Relaxed structures: Y4CNO2

One point defect at a time was put into Y4CNO2: N-on-C antisite; N vacancy; Y vacancy (next to 1 C, 1 N and 4 O). The perfect cell has 32 atoms. Its lattice was held, and the atoms relaxed.

A neutral N-on-C antisite in Y4CNO2 (I4/mmm), 32-atom cell, relaxed in r2SCAN (VASP):
{"group": "I4/mmm", "cell": {"a": 6.944, "c": 19.479}, "sites": [["C", "2b", 0, 0, 0.5], ["C", "4d", 0, 0.5, 0.25], ["N", "2a", 0, 0, 0], ["N", "4c", 0, 0.5, 0], ["N", "4e", 0, 0, 0.2489], ["O", "16m", 0.2478, 0.2478, 0.124], ["Y", "4e", 0, 0, 0.126], ["Y", "4e", 0, 0, 0.3743], ["Y", "8f", 0.25, 0.25, 0.25], ["Y", "8g", 0, 0.5, 0.125], ["Y", "8h", 0.2497, 0.2497, 0.5]]}

A neutral N-on-C antisite in Y4CNO2 (I4/mmm), 32-atom cell, relaxed in PBEsol (VASP):
{"group": "I4/mmm", "cell": {"a": 6.877, "c": 19.326}, "sites": [["C", "2b", 0, 0, 0.5], ["C", "4d", 0, 0.5, 0.25], ["N", "2a", 0, 0, 0], ["N", "4c", 0, 0.5, 0], ["N", "4e", 0, 0, 0.249], ["O", "16m", 0.2482, 0.2482, 0.1241], ["Y", "4e", 0, 0, 0.126], ["Y", "4e", 0, 0, 0.3741], ["Y", "8f", 0.25, 0.25, 0.25], ["Y", "8g", 0, 0.5, 0.1246], ["Y", "8h", 0.2499, 0.2499, 0]]}

A neutral N vacancy in Y4CNO2 (I4/mmm), 32-atom cell, relaxed in r2SCAN (VASP):
{"group": "I4/mmm", "cell": {"a": 6.944, "c": 19.479}, "sites": [["C", "4c", 0, 0.5, 0], ["C", "4e", 0, 0, 0.2484], ["N", "2b", 0, 0, 0.5], ["N", "4d", 0, 0.5, 0.25], ["O", "16m", 0.2496, 0.2496, 0.3744], ["Y", "4e", 0, 0, 0.1282], ["Y", "4e", 0, 0, 0.3743], ["Y", "8f", 0.25, 0.25, 0.25], ["Y", "8g", 0, 0.5, 0.1253], ["Y", "8h", 0.2424, 0.2424, 0.5]]}

A neutral N vacancy in Y4CNO2 (I4/mmm), 32-atom cell, relaxed in PBEsol (VASP):
{"group": "I4/mmm", "cell": {"a": 6.877, "c": 19.326}, "sites": [["C", "4c", 0, 0.5, 0], ["C", "4e", 0, 0, 0.2483], ["N", "2b", 0, 0, 0.5], ["N", "4d", 0, 0.5, 0.25], ["O", "16m", 0.2499, 0.2499, 0.3746], ["Y", "4e", 0, 0, 0.1278], ["Y", "4e", 0, 0, 0.3746], ["Y", "8f", 0.25, 0.25, 0.25], ["Y", "8g", 0, 0.5, 0.1257], ["Y", "8h", 0.2427, 0.2427, 0.5]]}

A neutral Y vacancy (next to 1 C, 1 N and 4 O) in Y4CNO2 (I4/mmm), 32-atom cell, relaxed in r2SCAN (VASP):
{"group": "I4mm", "cell": {"a": 6.944, "c": 19.479}, "sites": [["C", "2a", 0, 0, 0.498], ["C", "2a", 0, 0, 0.9886], ["C", "4b", 0, 0.5, 0.2504], ["N", "2a", 0, 0, 0.2596], ["N", "2a", 0, 0, 0.7491], ["N", "4b", 0, 0.5, 0.0032], ["O", "8c", 0.2318, 0.2318, 0.6252], ["O", "8c", 0.2491, 0.2491, 0.374], ["Y", "2a", 0, 0, 0.3763], ["Y", "2a", 0, 0, 0.6263], ["Y", "2a", 0, 0, 0.8717], ["Y", "4b", 0, 0.5, 0.1247], ["Y", "4b", 0, 0.5, 0.3755], ["Y", "8c", 0.2444, 0.2444, 0.2472], ["Y", "8c", 0.246, 0.246, 0.0029]]}

A neutral Y vacancy (next to 1 C, 1 N and 4 O) in Y4CNO2 (I4/mmm), 32-atom cell, relaxed in PBEsol (VASP):
{"group": "I4mm", "cell": {"a": 6.877, "c": 19.326}, "sites": [["C", "2a", 0, 0, 0.4982], ["C", "2a", 0, 0, 0.9892], ["C", "4b", 0, 0.5, 0.2504], ["N", "2a", 0, 0, 0.2592], ["N", "2a", 0, 0, 0.749], ["N", "4b", 0, 0.5, 0.003], ["O", "8c", 0.2327, 0.2327, 0.6251], ["O", "8c", 0.2493, 0.2493, 0.3741], ["Y", "2a", 0, 0, 0.3757], ["Y", "2a", 0, 0, 0.6266], ["Y", "2a", 0, 0, 0.8714], ["Y", "4b", 0, 0.5, 0.1245], ["Y", "4b", 0, 0.5, 0.376], ["Y", "8c", 0.2448, 0.2448, 0.2473], ["Y", "8c", 0.2464, 0.2464, 0.0027]]}
